Pb2SSe (P2/m)

The starting structure is that of PbS (R3m), with 1/2 of the S replaced by Se in one ordered arrangement.

We optimised the atoms and lattice with plane-wave PBEsol in our DFT code, keeping the symmetry. We then ran the hybrid HSE06 (VASP) on the result. For comparison we relaxed it with the machine-learned potential PET-MAD-S 1.6.

Computing times, on virtual CPUs of a shared Intel Xeon (Granite Rapids) server
Method | k-points | One run
PBEsol (our DFT code) | 4×6×3 | 2.3 min on 1 CPU
r2SCAN (VASP) | 4×6×3 | not given
HSE06 (VASP) | 2×4×2 | not given
PET-MAD-S 1.6 | n/a | under 1 s on 1 CPU
One run is the wall time to compute the 12-atom cell from scratch, at fixed geometry with those k-points, plus any analysis of its bands, orbitals and charges, which differs between methods.

Spin-orbit coupling is left out of the properties listed below, though the crystal holds Pb. The formation energy's elemental references include the S8 molecule.

Property | Method and value
Band gap (eV) | PBEsol gives 0.14, HSE06 gives 0.71
Formation energy (eV/atom) | PBEsol gives −0.547, PET-MAD-S 1.6 gives −0.691
Volume per atom (Å³) | PBEsol gives 27.02, PET-MAD-S 1.6 gives 28.13
Bulk modulus (GPa) | PBEsol gives 57, PET-MAD-S 1.6 gives 52
Shear modulus (GPa) | PBEsol gives 31, PET-MAD-S 1.6 gives 25

The PBEsol gap is so narrow that the bands may be crossed or inverted.

The measured band gap is 0.325 eV at 300 K (quoted by Dudarev, 2023; on samples of about this composition whose sites are disordered), while HSE06 gives 0.71 eV.

The polar vibrations of monochalcogenides of Ge, Sn or Pb are sensitive to the pseudopotential, the basis and, with a narrow gap or none, the k-mesh. Under one functional, two programs can differ on them by tens of cm⁻¹, and even on whether the cell is stable, so a difference between methods needn't come from the functional. At 0 K, PBEsol finds no imaginary vibration at the zone centre.

The crystal is monoclinic (P2/m). Its primitive cell in POSCAR format:
Pb2SSe
1.0
-0.0002 7.3495 0
0 0 4.2439
10.3969 -0.0001 0
S Se Pb
3 3 6
Direct
0.9999 0 0.4741
0.6668 0 0.1482
0.8333 0.5 0.8111
0.3333 0 0.8111
0.5002 0.5 0.4818
0.1665 0.5 0.1405
0.9897 0 0.9746
0.677 0 0.6477
0.8333 0.5 0.3111
0.3333 0 0.3111
0.5104 0.5 0.9811
0.1563 0.5 0.6412